Relaxed structures: MnFe14Zn

One point defect at a time was put into MnFe14Zn: Fe vacancy (site 1 of 6); Fe vacancy (site 4 of 6). The perfect cell has 32 atoms. Its lattice was held, and the atoms relaxed.

MnFe14Zn (Cmmm), spin-polarized, relaxed in PBEsol:
{"group": "Cmmm", "cell": {"a": 5.612, "b": 7.91, "c": 7.904}, "sites": [["Fe", "2c", 0, 0.5, 0.5], ["Fe", "2d", 0, 0, 0.5], ["Fe", "4e", 0.25, 0.25, 0], ["Fe", "4f", 0.25, 0.25, 0.5], ["Fe", "8n", 0, 0.2517, 0.2487], ["Fe", "8o", 0.2458, 0, 0.253], ["Mn", "2a", 0, 0, 0], ["Zn", "2b", 0, 0.5, 0]]}

A neutral Fe vacancy (site 1 of 6) in MnFe14Zn (Cmmm), 32-atom cell, spin-polarized, relaxed in PBEsol:
{"group": "Immm", "cell": {"a": 5.612, "b": 7.91, "c": 15.808}, "sites": [["Fe", "2a", 0, 0, 0], ["Fe", "2b", 0, 0.5, 0.5], ["Fe", "2c", 0, 0, 0.5], ["Fe", "8k", 0.25, 0.25, 0.25], ["Fe", "8l", 0, 0.2492, 0.1266], ["Fe", "8l", 0, 0.2503, 0.3751], ["Fe", "8m", 0.2466, 0, 0.1241], ["Fe", "8m", 0.2467, 0.5, 0.1191], ["Fe", "8n", 0.243, 0.255, 0], ["Mn", "4i", 0, 0, 0.2515], ["Zn", "4j", 0, 0.5, 0.2485]]}

A neutral Fe vacancy (site 4 of 6) in MnFe14Zn (Cmmm), 32-atom cell, spin-polarized, relaxed in PBEsol:
{"group": "C2/m", "cell": {"a": 9.699, "b": 15.808, "c": 5.612, "beta": 125.35}, "sites": [["Fe", "2a", 0, 0, 0], ["Fe", "2b", 0, 0.5, 0], ["Fe", "2d", 0, 0.5, 0.5], ["Fe", "4g", 0, 0.2481, 0], ["Fe", "4h", 0, 0.2491, 0.5], ["Fe", "4i", 0.2445, 0, 0.9871], ["Fe", "4i", 0.2449, 0, 0.5011], ["Fe", "8j", 0.0015, 0.1221, 0.2574], ["Fe", "8j", 0.0015, 0.374, 0.2526], ["Fe", "8j", 0.2472, 0.3758, 0.2421], ["Fe", "8j", 0.248, 0.1227, 0.2433], ["Mn", "4e", 0.25, 0.25, 0], ["Zn", "4f", 0.25, 0.25, 0.5]]}
